Relaxed structures: Hf3TiRh4As4

In Hf3TiRh4As4, every As atom was replaced by P, Sb or Bi. Each began in the structure of Hf3TiRh4As4, and the atoms and the lattice relaxed within its symmetry.

Hf3TiRh4As4 (P-43m), relaxed in AM05 (VASP):
{"group": "P-43m", "cell": {"a": 5.955}, "sites": [["As", "1a", 0, 0, 0], ["As", "3c", 0, 0.5, 0.5], ["Hf", "3d", 0, 0, 0.5], ["Rh", "4e", 0.2545, 0.2545, 0.7455], ["Ti", "1b", 0.5, 0.5, 0.5]]}

Hf3TiRh4As4 (P-43m), relaxed in rSCAN (VASP):
{"group": "P-43m", "cell": {"a": 5.992}, "sites": [["As", "1a", 0, 0, 0], ["As", "3c", 0, 0.5, 0.5], ["Hf", "3d", 0, 0, 0.5], ["Rh", "4e", 0.2545, 0.2545, 0.7455], ["Ti", "1b", 0.5, 0.5, 0.5]]}

Hf3TiRh4P4 (P-43m), relaxed in PBEsol (our DFT code):
{"group": "P-43m", "cell": {"a": 5.849}, "sites": [["Hf", "3d", 0, 0, 0.5], ["P", "1a", 0, 0, 0], ["P", "3c", 0, 0.5, 0.5], ["Rh", "4e", 0.2563, 0.2563, 0.7437], ["Ti", "1b", 0.5, 0.5, 0.5]]}

Hf3TiRh4P4 (P-43m), relaxed in r2SCAN (our DFT code):
{"group": "P-43m", "cell": {"a": 5.881}, "sites": [["Hf", "3d", 0, 0, 0.5], ["P", "1a", 0, 0, 0], ["P", "3c", 0, 0.5, 0.5], ["Rh", "4e", 0.2563, 0.2563, 0.7437], ["Ti", "1b", 0.5, 0.5, 0.5]]}

Hf3TiRh4P4 (P-43m), relaxed in rSCAN (VASP):
{"group": "P-43m", "cell": {"a": 5.872}, "sites": [["Hf", "3d", 0, 0, 0.5], ["P", "1a", 0, 0, 0], ["P", "3c", 0, 0.5, 0.5], ["Rh", "4e", 0.2556, 0.2556, 0.7444], ["Ti", "1b", 0.5, 0.5, 0.5]]}

Hf3TiRh4Sb4 (P-43m), relaxed in PBEsol (our DFT code):
{"group": "P-43m", "cell": {"a": 6.191}, "sites": [["Hf", "3d", 0, 0, 0.5], ["Rh", "4e", 0.2529, 0.2529, 0.7471], ["Sb", "1a", 0, 0, 0], ["Sb", "3c", 0, 0.5, 0.5], ["Ti", "1b", 0.5, 0.5, 0.5]]}

Hf3TiRh4Sb4 (P-43m), relaxed in r2SCAN (our DFT code):
{"group": "P-43m", "cell": {"a": 6.228}, "sites": [["Hf", "3d", 0, 0, 0.5], ["Rh", "4e", 0.2529, 0.2529, 0.7471], ["Sb", "1a", 0, 0, 0], ["Sb", "3c", 0, 0.5, 0.5], ["Ti", "1b", 0.5, 0.5, 0.5]]}

Hf3TiRh4Sb4 (P-43m), relaxed in rSCAN (VASP):
{"group": "P-43m", "cell": {"a": 6.22}, "sites": [["Hf", "3d", 0, 0, 0.5], ["Rh", "4e", 0.2526, 0.2526, 0.7474], ["Sb", "1a", 0, 0, 0], ["Sb", "3c", 0, 0.5, 0.5], ["Ti", "1b", 0.5, 0.5, 0.5]]}

Hf3TiRh4Bi4 (P-43m), relaxed in PBEsol (our DFT code):
{"group": "P-43m", "cell": {"a": 6.307}, "sites": [["Bi", "1a", 0, 0, 0], ["Bi", "3c", 0, 0.5, 0.5], ["Hf", "3d", 0, 0, 0.5], ["Rh", "4e", 0.2521, 0.2521, 0.7479], ["Ti", "1b", 0.5, 0.5, 0.5]]}

Hf3TiRh4Bi4 (P-43m), relaxed in r2SCAN (our DFT code):
{"group": "P-43m", "cell": {"a": 6.345}, "sites": [["Bi", "1a", 0, 0, 0], ["Bi", "3c", 0, 0.5, 0.5], ["Hf", "3d", 0, 0, 0.5], ["Rh", "4e", 0.2521, 0.2521, 0.7479], ["Ti", "1b", 0.5, 0.5, 0.5]]}

Hf3TiRh4Bi4 (P-43m), relaxed in AM05 (VASP):
{"group": "P-43m", "cell": {"a": 6.298}, "sites": [["Bi", "1a", 0, 0, 0], ["Bi", "3c", 0, 0.5, 0.5], ["Hf", "3d", 0, 0, 0.5], ["Rh", "4e", 0.2517, 0.2517, 0.7483], ["Ti", "1b", 0.5, 0.5, 0.5]]}

Hf3TiRh4Bi4 (P-43m), relaxed in rSCAN (VASP):
{"group": "P-43m", "cell": {"a": 6.342}, "sites": [["Bi", "1a", 0, 0, 0], ["Bi", "3c", 0, 0.5, 0.5], ["Hf", "3d", 0, 0, 0.5], ["Rh", "4e", 0.2518, 0.2518, 0.7482], ["Ti", "1b", 0.5, 0.5, 0.5]]}

Hf3TiRh4P4 (P-43m), held on the lattice of Hf3TiRh4As4, relaxed in HSE06 (our DFT code):
{"group": "P-43m", "cell": {"a": 5.983}, "sites": [["Hf", "3d", 0, 0, 0.5], ["P", "1a", 0, 0, 0], ["P", "3c", 0, 0.5, 0.5], ["Rh", "4e", 0.2566, 0.2566, 0.7434], ["Ti", "1b", 0.5, 0.5, 0.5]]}

Hf3TiRh4P4 (P-43m), held on the lattice of Hf3TiRh4As4, relaxed in PBEsol (our DFT code):
{"group": "P-43m", "cell": {"a": 5.967}, "sites": [["Hf", "3d", 0, 0, 0.5], ["P", "1a", 0, 0, 0], ["P", "3c", 0, 0.5, 0.5], ["Rh", "4e", 0.256, 0.256, 0.744], ["Ti", "1b", 0.5, 0.5, 0.5]]}

Hf3TiRh4P4 (P-43m), held on the lattice of Hf3TiRh4As4, relaxed in r2SCAN (our DFT code):
{"group": "P-43m", "cell": {"a": 6.0}, "sites": [["Hf", "3d", 0, 0, 0.5], ["P", "1a", 0, 0, 0], ["P", "3c", 0, 0.5, 0.5], ["Rh", "4e", 0.256, 0.256, 0.744], ["Ti", "1b", 0.5, 0.5, 0.5]]}

Hf3TiRh4P4 (P-43m), held on the lattice of Hf3TiRh4As4, relaxed in rSCAN (VASP):
{"group": "P-43m", "cell": {"a": 5.992}, "sites": [["Hf", "3d", 0, 0, 0.5], ["P", "1a", 0, 0, 0], ["P", "3c", 0, 0.5, 0.5], ["Rh", "4e", 0.2554, 0.2554, 0.7446], ["Ti", "1b", 0.5, 0.5, 0.5]]}
